Relaxed structures: Sb4SeTe5

Films of Sb4SeTe5 with (010) faces were cut to different thicknesses. Each has the bulk's composition, and bare surfaces. Indices refer to the conventional cell of the ordered crystal (Cm). On the hexagonal axes of the simpler crystal in which Se and Te aren't told apart, (010) is of the type {11-20}. The in-plane lattice was held at the bulk's, and all atoms relaxed.

Sb4SeTe5 (Cm), relaxed in PBEsol (VASP):
{"group": "Cm", "cell": {"a": 19.942, "b": 4.229, "c": 7.326, "beta": 97.07}, "sites": [["Sb", "2a", 0.0969, 0, 0.6998], ["Sb", "2a", 0.1006, 0.5, 0.2], ["Sb", "2a", 0.3978, 0.5, 0.3069], ["Sb", "2a", 0.4, 0, 0.7936], ["Se", "2a", 0.3245, 0.5, 0.6073], ["Te", "2a", 0.1857, 0.5, 0.8908], ["Te", "2a", 0.1866, 0, 0.3999], ["Te", "2a", 0.3122, 0, 0.104], ["Te", "2a", 0.4968, 0.5, 0.0002], ["Te", "2a", 0.499, 0, 0.4975]]}

The (010) surface of Sb4SeTe5 (Cm), 4.2 Å film, relaxed in PBEsol (VASP):
20
Lattice="7.3259 -0.0009 0 -2.4545 19.7871 0 0 0 15.1158" pbc="T T F"
Te 5.821 3.465 5.417
Sb 0.784 1.739 5.563
Te 1.199 19.676 5.72
Sb 4.113 17.824 6.01
Te -0.884 16.178 6.293
Se 2.116 3.501 6.889
Te 4.016 6.403 7.214
Sb 4.344 2.122 7.319
Sb 1.682 8.093 7.259
Te 6.057 10.035 7.378
Te 7.284 0.142 7.738
Sb 3.117 12.016 7.797
Te 2.788 16.296 7.902
Sb 0.455 17.987 7.857
Se 0.889 13.395 8.227
Te 0.343 6.285 8.823
Sb 5.34 7.93 9.106
Te 2.427 9.782 9.396
Sb -0.443 11.633 9.553
Te 4.594 13.359 9.699

The (010) surface of Sb4SeTe5 (Cm), 6.3 Å film, relaxed in PBEsol (VASP):
30
Lattice="7.3259 -0.0009 0 -2.4545 19.7871 0 0 0 17.2317" pbc="T T F"
Te 2.922 5.444 5.445
Sb 1.528 3.202 6.331
Te 4.059 0.61 6.402
Te 6.125 4.305 6.419
Sb 1.176 7.704 6.352
Te 5.709 8.806 6.455
Sb 3.166 11.338 6.547
Se 0.845 12.426 6.635
Sb 3.942 18.685 6.642
Te -1.015 16.456 7.247
Te 0.302 0.637 8.616
Sb 5.076 2.52 8.616
Se 2.686 3.977 8.616
Te 0.383 6.133 8.616
Sb 4.986 7.109 8.616
Te 2.503 9.349 8.616
Sb -0.263 10.978 8.616
Te 4.61 12.793 8.616
Te 2.773 16.947 8.616
Sb 0.445 18.715 8.616
Te -1.015 16.456 9.985
Se 0.845 12.426 10.597
Sb 3.942 18.685 10.589
Sb 3.166 11.338 10.685
Te 4.059 0.61 10.829
Te 6.125 4.305 10.812
Te 5.709 8.806 10.777
Sb 1.528 3.202 10.9
Sb 1.176 7.704 10.88
Te 2.922 5.444 11.787

The (010) surface of Sb4SeTe5 (Cm), 8.5 Å film, relaxed in PBEsol (VASP):
40
Lattice="7.3259 -0.0009 0 -2.4545 19.7871 0 0 0 19.3475" pbc="T T F"
Te -1.089 16.282 5.433
Te 3.691 0.189 5.48
Sb 3.919 17.993 5.545
Sb 0.926 1.953 5.638
Te 6.107 3.893 5.947
Se 2.237 3.486 7.23
Te 2.607 16.188 7.216
Sb 0.214 17.876 7.288
Sb 4.555 2.112 7.437
Sb 3.182 11.634 7.41
Se 1.009 13.173 7.437
Te 3.971 6.273 7.514
Te 7.288 0.047 7.561
Sb 1.575 7.886 7.623
Te 6.082 9.81 7.596
Te 4.593 13.431 9.009
Sb -0.28 11.877 9.295
Te 0.318 6.272 9.538
Sb 5.166 7.848 9.506
Te 2.424 9.85 9.521
Te -0.91 16.166 9.81
Sb 3.939 17.741 9.841
Te 1.197 19.744 9.826
Sb 0.947 1.983 10.053
Te 5.821 3.538 10.339
Sb 0.348 17.78 11.725
Te 6.061 9.941 11.786
Te 2.744 16.167 11.834
Te 4.855 19.704 11.752
Sb 4.41 1.741 11.937
Se 2.236 3.279 11.911
Sb 3.327 12.006 11.91
Te 3.834 6.294 12.131
Sb 1.441 7.983 12.059
Se 1.01 13.38 12.117
Te 4.88 13.787 13.4
Sb -0.302 11.847 13.709
Sb 5.146 8.099 13.802
Te 0.138 6.389 13.914
Te 2.463 10.082 13.868
